Relaxed structures: CdHgZn3S5

Films of CdHgZn3S5 with (11-20) faces were cut to different thicknesses. Each has the bulk's composition, and bare surfaces. Indices refer to the conventional cell of the ordered crystal (R3m). The in-plane lattice was held at the bulk's, and all atoms relaxed.

CdHgZn3S5 (R3m), relaxed in PBEsol (Quantum ESPRESSO):
{"group": "R3m", "cell": {"a": 3.909, "c": 48.598}, "sites": [["Cd", "3a", 0, 0, 0.7334], ["Hg", "3a", 0, 0, 0.264], ["S", "3a", 0, 0, 0.0879], ["S", "3a", 0, 0, 0.2126], ["S", "3a", 0, 0, 0.4833], ["S", "3a", 0, 0, 0.6818], ["S", "3a", 0, 0, 0.9531], ["Zn", "3a", 0, 0, 0.0005], ["Zn", "3a", 0, 0, 0.1354], ["Zn", "3a", 0, 0, 0.5312]]}

The (11-20) surface of CdHgZn3S5 (R3m), 3.9 Å film, relaxed in PBEsol (Quantum ESPRESSO):
20
Lattice="16.3522 0.0009 0 -0.9341 6.703 0 0 0 14.9561" pbc="T T F"
S 1.731 3.51 6.127
S 11.599 2.751 6.188
S 5.463 1.898 6.432
S 8.842 0.234 6.515
S 14.778 5.324 6.496
Zn -0.324 3.524 7.05
Zn 9.587 2.287 7.079
Zn 6.713 0.207 7.243
Hg 3.126 1.745 7.218
Cd 12.501 4.778 7.236
Cd 12.968 1.426 7.721
Zn 6.246 3.558 7.713
Hg 2.659 5.097 7.738
Zn 0.143 0.172 7.906
Zn 9.12 5.638 7.877
S 8.375 3.586 8.441
S 15.245 1.973 8.46
S 4.996 5.249 8.524
S 2.198 0.158 8.829
S 11.132 6.102 8.768

The (11-20) surface of CdHgZn3S5 (R3m), 5.9 Å film, relaxed in PBEsol (Quantum ESPRESSO):
30
Lattice="16.3522 0.0009 0 -0.9341 6.703 0 0 0 16.9122" pbc="T T F"
S 11.708 2.526 6.223
S 1.768 3.844 6.185
S 5.641 1.954 6.449
S 14.79 5.558 6.469
S 7.977 6.691 6.499
Hg 3.225 1.967 6.765
Cd 12.502 4.759 6.778
Zn 9.621 2.095 6.916
Zn -0.348 3.704 6.92
Zn 6.726 0.067 7.004
S 2.167 0.389 8.456
Cd 12.684 1.79 8.456
S 15.236 2.158 8.456
Zn 6.163 3.034 8.456
S 8.496 3.406 8.456
Hg 2.41 4.855 8.456
S 5.019 5.154 8.456
Zn 8.831 5.758 8.456
S 11.16 6.038 8.456
Zn 15.274 6.677 8.456
Zn 6.726 0.067 9.908
Zn 9.621 2.095 9.996
Zn -0.348 3.704 9.992
Hg 3.225 1.967 10.147
Cd 12.502 4.759 10.135
S 14.79 5.558 10.443
S 7.977 6.691 10.414
S 5.641 1.954 10.463
S 11.708 2.526 10.689
S 1.768 3.844 10.727

The (11-20) surface of CdHgZn3S5 (R3m), 7.8 Å film, relaxed in PBEsol (Quantum ESPRESSO):
40
Lattice="16.3522 0.0009 0 -0.9341 6.703 0 0 0 18.8683" pbc="T T F"
S 11.651 2.629 6.12
S 1.764 3.686 6.052
S 5.603 1.957 6.464
S 14.834 5.484 6.511
S 8.926 0.088 6.551
Hg 3.195 1.874 6.928
Cd 12.535 4.759 6.911
Zn 9.635 2.189 7
Zn -0.285 3.644 6.983
Zn 6.768 0.161 7.146
Hg 2.565 4.928 8.067
Cd 12.752 1.763 8.196
Zn 6.142 3.118 8.37
Zn 8.885 5.79 8.41
Zn 15.338 6.671 8.404
S 15.259 2.108 8.468
S 8.467 3.466 8.494
S 5.063 5.227 8.533
S 11.2 6.061 8.538
S 2.217 0.321 8.592
S 5.53 1.875 10.335
S 11.667 2.709 10.33
S 1.75 3.673 10.276
S 8.934 0.115 10.374
S 14.792 5.46 10.4
Zn 9.352 2.438 10.459
Zn 15.805 3.319 10.464
Zn 5.675 6.47 10.498
Cd 12.285 5.114 10.672
Hg 3.032 1.576 10.801
Zn 6.301 3.512 11.723
Zn 0.182 0.293 11.885
Hg 2.728 5.226 11.941
Zn 9.168 5.54 11.868
Cd 13.002 1.407 11.957
S 8.459 3.439 12.317
S 15.301 2.132 12.357
S 5.136 5.309 12.405
S 11.184 5.981 12.749
S 2.231 0.334 12.816
